Relaxed structures: ZnHfN2

Hydrostatic pressure was applied to ZnHfN2. The atoms and the lattice relaxed at each pressure.

ZnHfN2 (P3m1), at 5 GPa, relaxed in r2SCAN (VASP):
{"group": "P3m1", "cell": {"a": 3.216, "c": 5.235}, "sites": [["Hf", "1b", "1/3", "2/3", 0.4491], ["N", "1a", 0, 0, 0.6348], ["N", "1c", "2/3", "1/3", 0.1949], ["Zn", "1a", 0, 0, 0.0009]]}

ZnHfN2 (P3m1), at 5 GPa, relaxed in PBEsol (Quantum ESPRESSO):
{"group": "P3m1", "cell": {"a": 3.214, "c": 5.204}, "sites": [["Hf", "1b", "1/3", "2/3", 0.4484], ["N", "1a", 0, 0, 0.6361], ["N", "1c", "2/3", "1/3", 0.1936], ["Zn", "1a", 0, 0, 0.0017]]}

ZnHfN2 (P3m1), at 10 GPa, relaxed in r2SCAN (VASP):
{"group": "P3m1", "cell": {"a": 3.194, "c": 5.195}, "sites": [["Hf", "1b", "1/3", "2/3", 0.449], ["N", "1a", 0, 0, 0.6357], ["N", "1c", "2/3", "1/3", 0.1938], ["Zn", "1a", 0, 0, 0.0012]]}

ZnHfN2 (P3m1), at 10 GPa, relaxed in PBEsol (Quantum ESPRESSO):
{"group": "P3m1", "cell": {"a": 3.192, "c": 5.163}, "sites": [["Hf", "1b", "1/3", "2/3", 0.4481], ["N", "1a", 0, 0, 0.637], ["N", "1c", "2/3", "1/3", 0.1923], ["Zn", "1a", 0, 0, 0.0023]]}

ZnHfN2 (P3m1), at 15 GPa, relaxed in r2SCAN (VASP):
{"group": "P3m1", "cell": {"a": 3.174, "c": 5.159}, "sites": [["Hf", "1b", "1/3", "2/3", 0.4488], ["N", "1a", 0, 0, 0.6365], ["N", "1c", "2/3", "1/3", 0.1928], ["Zn", "1a", 0, 0, 0.0017]]}

ZnHfN2 (P3m1), at 15 GPa, relaxed in PBEsol (Quantum ESPRESSO):
{"group": "P3m1", "cell": {"a": 3.171, "c": 5.127}, "sites": [["Hf", "1b", "1/3", "2/3", 0.4479], ["N", "1a", 0, 0, 0.6378], ["N", "1c", "2/3", "1/3", 0.1912], ["Zn", "1a", 0, 0, 0.0028]]}

ZnHfN2 (P3m1), at 20 GPa, relaxed in r2SCAN (VASP):
{"group": "P3m1", "cell": {"a": 3.155, "c": 5.126}, "sites": [["Hf", "1b", "1/3", "2/3", 0.4486], ["N", "1a", 0, 0, 0.6372], ["N", "1c", "2/3", "1/3", 0.1918], ["Zn", "1a", 0, 0, 0.0022]]}

ZnHfN2 (P3m1), at 20 GPa, relaxed in PBEsol (Quantum ESPRESSO):
{"group": "P3m1", "cell": {"a": 3.153, "c": 5.094}, "sites": [["Hf", "1b", "1/3", "2/3", 0.4477], ["N", "1a", 0, 0, 0.6385], ["N", "1c", "2/3", "1/3", 0.1901], ["Zn", "1a", 0, 0, 0.0033]]}
